Crystal record: MgPb3I8 (P2/m)

The starting structure is that of PbI2 (P-3m1), with 1/4 of the Pb replaced by Mg in one ordered arrangement.

Structure relaxed by PBE+D3(BJ) in the program VASP. Also run on that structure: the hybrid HSE06@PBE (GPAW). Relaxed separately: the machine-learned potential PET-OMat-S+D3(BJ).

Computing times, on virtual CPUs of a shared server
Method | k-points | One run
PBE+D3(BJ) (VASP) | 4×6×2 | not given
HSE06@PBE (GPAW) | 2×4×1 | 1.7 min on 4 CPUs
PET-OMat-S+D3(BJ) | n/a | under 1 s on 1 CPU
One run is the wall time to compute the 12-atom cell from scratch, at fixed geometry with those k-points, plus any analysis of its bands, orbitals and charges, which differs between methods.

The HSE06@PBE k-mesh misses a band edge, which was reached by a step of 0.18 eV along the PBE+D3(BJ) bands. Spin-orbit coupling is left out of the properties listed below, though the crystal holds I and Pb. The formation energy's elemental references include the I2 molecule.

The crystal is monoclinic (P2/m). Its primitive cell in fractional coordinates:
a, b, c = 6.932, 4.407, 15.645 Å; α, β, γ = 90°, 90.98°, 90°
Mg 0 0.5 0.5
I 0.2654 0.5 0.647
I 0.761 0 0.5715
I 0.239 0 0.4285
I 0.7346 0.5 0.353
I 0.2701 0.5 0.1724
I 0.7207 0 0.0835
I 0.2793 0 0.9165
I 0.7299 0.5 0.8276
Pb 0.0102 0 0.7445
Pb 0.9898 0 0.2555
Pb 0 0.5 0

Property | PBE+D3(BJ) | HSE06@PBE | PET-OMat-S+D3(BJ)
Band gap (eV) | 2.41 | 3.03 | n/a
Formation energy (eV/atom) | −1.032 | n/a | −1.039
Volume per atom (Å³) | 39.82 | n/a | 39.73
Bulk modulus (GPa) | n/a | n/a | 14

In PBE+D3(BJ) the gap is indirect; the valence edge is mainly I p; the conduction edge is mainly Pb p.

At 0 K, PET-OMat-S+D3(BJ) finds no imaginary vibration in a supercell of 48 atoms.